Relaxed structures: ZrNb3N4

One point defect at a time was put into ZrNb3N4: N vacancy (next to 6 Nb); Nb vacancy (site 1 of 2); Zr-on-Nb antisite (site 1 of 2). The perfect cell has 32 atoms. Its lattice was held, and the atoms relaxed.

A neutral N vacancy (next to 6 Nb) in ZrNb3N4 (P-6m2), 32-atom cell, relaxed in r2SCAN:
{"group": "P3m1", "cell": {"a": 6.026, "c": 11.15}, "sites": [["N", "1a", 0, 0, 0.1316], ["N", "1a", 0, 0, 0.3796], ["N", "1a", 0, 0, 0.8643], ["N", "3d", 0.0029, 0.5014, 0.3757], ["N", "3d", 0.5002, 0.0004, 0.1314], ["N", "3d", 0.5005, 0.0009, 0.6238], ["N", "3d", 0.5018, 0.0036, 0.8691], ["Nb", "1b", "1/3", "2/3", 0.5009], ["Nb", "1c", "2/3", "1/3", 0.2518], ["Nb", "1c", "2/3", "1/3", 0.7482], ["Nb", "3d", 0.1667, 0.3334, 0.2513], ["Nb", "3d", 0.1685, 0.3371, 0.7478], ["Nb", "3d", 0.3367, 0.1683, 0.5024], ["Zr", "1b", "1/3", "2/3", 0.9985], ["Zr", "3d", 0.3316, 0.1658, 0.9989]]}

A neutral N vacancy (next to 6 Nb) in ZrNb3N4 (P-6m2), 32-atom cell, relaxed in PBEsol:
{"group": "P3m1", "cell": {"a": 5.996, "c": 11.027}, "sites": [["N", "1a", 0, 0, 0.1317], ["N", "1a", 0, 0, 0.3798], ["N", "1a", 0, 0, 0.864], ["N", "3d", 0.0029, 0.5014, 0.3756], ["N", "3d", 0.5001, 0.0003, 0.1315], ["N", "3d", 0.5005, 0.0009, 0.6237], ["N", "3d", 0.5017, 0.0034, 0.8692], ["Nb", "1b", "1/3", "2/3", 0.5012], ["Nb", "1c", "2/3", "1/3", 0.252], ["Nb", "1c", "2/3", "1/3", 0.7479], ["Nb", "3d", 0.1667, 0.3334, 0.2515], ["Nb", "3d", 0.1686, 0.3372, 0.7478], ["Nb", "3d", 0.3366, 0.1683, 0.5021], ["Zr", "1b", "1/3", "2/3", 0.9984], ["Zr", "3d", 0.332, 0.166, 0.9988]]}

A neutral N vacancy (next to 6 Nb) in ZrNb3N4 (P-6m2), 32-atom cell, relaxed in r2SCAN+SOC:
{"group": "P3m1", "cell": {"a": 6.027, "c": 11.148}, "sites": [["N", "1a", 0, 0, 0.1315], ["N", "1a", 0, 0, 0.3795], ["N", "1a", 0, 0, 0.8645], ["N", "3d", 0.0028, 0.5014, 0.3757], ["N", "3d", 0.5002, 0.0004, 0.1314], ["N", "3d", 0.5005, 0.001, 0.6238], ["N", "3d", 0.5017, 0.0033, 0.8692], ["Nb", "1b", "1/3", "2/3", 0.5009], ["Nb", "1c", "2/3", "1/3", 0.2518], ["Nb", "1c", "2/3", "1/3", 0.7483], ["Nb", "3d", 0.1667, 0.3335, 0.2513], ["Nb", "3d", 0.1685, 0.337, 0.7477], ["Nb", "3d", 0.3367, 0.1683, 0.5023], ["Zr", "1b", "1/3", "2/3", 0.9985], ["Zr", "3d", 0.3318, 0.1659, 0.999]]}

A neutral Nb vacancy (site 1 of 2) in ZrNb3N4 (P-6m2), 32-atom cell, relaxed in r2SCAN:
{"group": "P3m1", "cell": {"a": 6.026, "c": 11.15}, "sites": [["N", "1b", "1/3", "2/3", 0.1296], ["N", "1b", "1/3", "2/3", 0.3784], ["N", "1b", "1/3", "2/3", 0.6285], ["N", "1b", "1/3", "2/3", 0.8651], ["N", "3d", 0.3301, 0.165, 0.3766], ["N", "3d", 0.3303, 0.1652, 0.1306], ["N", "3d", 0.3462, 0.1731, 0.8688], ["N", "3d", 0.3493, 0.1747, 0.6218], ["Nb", "1a", 0, 0, 0.2504], ["Nb", "1c", "2/3", "1/3", 0.4985], ["Nb", "3d", 0.0025, 0.5013, 0.251], ["Nb", "3d", 0.1656, 0.3312, 0.506], ["Nb", "3d", 0.5075, 0.0151, 0.7516], ["Zr", "1c", "2/3", "1/3", 0.0016], ["Zr", "3d", 0.1658, 0.3316, 0.9932]]}

A neutral Nb vacancy (site 1 of 2) in ZrNb3N4 (P-6m2), 32-atom cell, relaxed in PBEsol:
{"group": "P3m1", "cell": {"a": 5.996, "c": 11.027}, "sites": [["N", "1b", "1/3", "2/3", 0.1298], ["N", "1b", "1/3", "2/3", 0.3786], ["N", "1b", "1/3", "2/3", 0.6277], ["N", "1b", "1/3", "2/3", 0.8654], ["N", "3d", 0.3297, 0.1648, 0.3767], ["N", "3d", 0.3303, 0.1652, 0.131], ["N", "3d", 0.3451, 0.1725, 0.869], ["N", "3d", 0.3477, 0.1738, 0.6214], ["Nb", "1a", 0, 0, 0.2505], ["Nb", "1c", "2/3", "1/3", 0.4981], ["Nb", "3d", 0.0022, 0.5011, 0.2511], ["Nb", "3d", 0.1656, 0.3312, 0.5058], ["Nb", "3d", 0.5065, 0.013, 0.7513], ["Zr", "1c", "2/3", "1/3", 0.0016], ["Zr", "3d", 0.1658, 0.3315, 0.9934]]}

A neutral Nb vacancy (site 1 of 2) in ZrNb3N4 (P-6m2), 32-atom cell, relaxed in r2SCAN+SOC:
{"group": "P3m1", "cell": {"a": 6.027, "c": 11.148}, "sites": [["N", "1b", "1/3", "2/3", 0.1297], ["N", "1b", "1/3", "2/3", 0.3784], ["N", "1b", "1/3", "2/3", 0.6285], ["N", "1b", "1/3", "2/3", 0.8651], ["N", "3d", 0.3301, 0.165, 0.3766], ["N", "3d", 0.3303, 0.1651, 0.1305], ["N", "3d", 0.3463, 0.1732, 0.8689], ["N", "3d", 0.3492, 0.1746, 0.6218], ["Nb", "1a", 0, 0, 0.2503], ["Nb", "1c", "2/3", "1/3", 0.4985], ["Nb", "3d", 0.0024, 0.5012, 0.251], ["Nb", "3d", 0.1655, 0.331, 0.5059], ["Nb", "3d", 0.5076, 0.0152, 0.7515], ["Zr", "1c", "2/3", "1/3", 0.0017], ["Zr", "3d", 0.1657, 0.3315, 0.9932]]}

A neutral Zr-on-Nb antisite (site 1 of 2) in ZrNb3N4 (P-6m2), 32-atom cell, relaxed in r2SCAN:
{"group": "P3m1", "cell": {"a": 6.026, "c": 11.15}, "sites": [["N", "1b", "1/3", "2/3", 0.131], ["N", "1b", "1/3", "2/3", 0.3759], ["N", "1b", "1/3", "2/3", 0.6242], ["N", "1b", "1/3", "2/3", 0.8699], ["N", "3d", 0.3327, 0.1664, 0.3755], ["N", "3d", 0.3329, 0.1664, 0.1312], ["N", "3d", 0.3376, 0.1688, 0.8713], ["N", "3d", 0.3396, 0.1698, 0.6217], ["Nb", "1a", 0, 0, 0.2504], ["Nb", "1c", "2/3", "1/3", 0.4995], ["Nb", "3d", 0.0001, 0.5, 0.2503], ["Nb", "3d", 0.0007, 0.5004, 0.7506], ["Nb", "3d", 0.1669, 0.3338, 0.5002], ["Zr", "1a", 0, 0, 0.7488], ["Zr", "1c", "2/3", "1/3", 0.9995], ["Zr", "3d", 0.1666, 0.3332, 0.9995]]}

A neutral Zr-on-Nb antisite (site 1 of 2) in ZrNb3N4 (P-6m2), 32-atom cell, relaxed in PBEsol:
{"group": "P3m1", "cell": {"a": 5.996, "c": 11.027}, "sites": [["N", "1b", "1/3", "2/3", 0.1313], ["N", "1b", "1/3", "2/3", 0.3761], ["N", "1b", "1/3", "2/3", 0.624], ["N", "1b", "1/3", "2/3", 0.8694], ["N", "3d", 0.3325, 0.1662, 0.3757], ["N", "3d", 0.3328, 0.1664, 0.1315], ["N", "3d", 0.3378, 0.1689, 0.8709], ["N", "3d", 0.34, 0.17, 0.6215], ["Nb", "1a", 0, 0, 0.2506], ["Nb", "1c", "2/3", "1/3", 0.4992], ["Nb", "3d", 0.0001, 0.5001, 0.2505], ["Nb", "3d", 0.0002, 0.5001, 0.7504], ["Nb", "3d", 0.1669, 0.3337, 0.5003], ["Zr", "1a", 0, 0, 0.7485], ["Zr", "1c", "2/3", "1/3", 0.9998], ["Zr", "3d", 0.1666, 0.3333, 0.9995]]}

A neutral Zr-on-Nb antisite (site 1 of 2) in ZrNb3N4 (P-6m2), 32-atom cell, relaxed in r2SCAN+SOC:
{"group": "P3m1", "cell": {"a": 6.027, "c": 11.148}, "sites": [["N", "1b", "1/3", "2/3", 0.1309], ["N", "1b", "1/3", "2/3", 0.3758], ["N", "1b", "1/3", "2/3", 0.6243], ["N", "1b", "1/3", "2/3", 0.8699], ["N", "3d", 0.3327, 0.1663, 0.3755], ["N", "3d", 0.3329, 0.1664, 0.1312], ["N", "3d", 0.3375, 0.1688, 0.8712], ["N", "3d", 0.3396, 0.1698, 0.6217], ["Nb", "1a", 0, 0, 0.2504], ["Nb", "1c", "2/3", "1/3", 0.4995], ["Nb", "3d", 0.0001, 0.5, 0.2502], ["Nb", "3d", 0.0007, 0.5003, 0.7507], ["Nb", "3d", 0.1669, 0.3338, 0.5003], ["Zr", "1a", 0, 0, 0.7488], ["Zr", "1c", "2/3", "1/3", 0.9995], ["Zr", "3d", 0.1666, 0.3332, 0.9994]]}
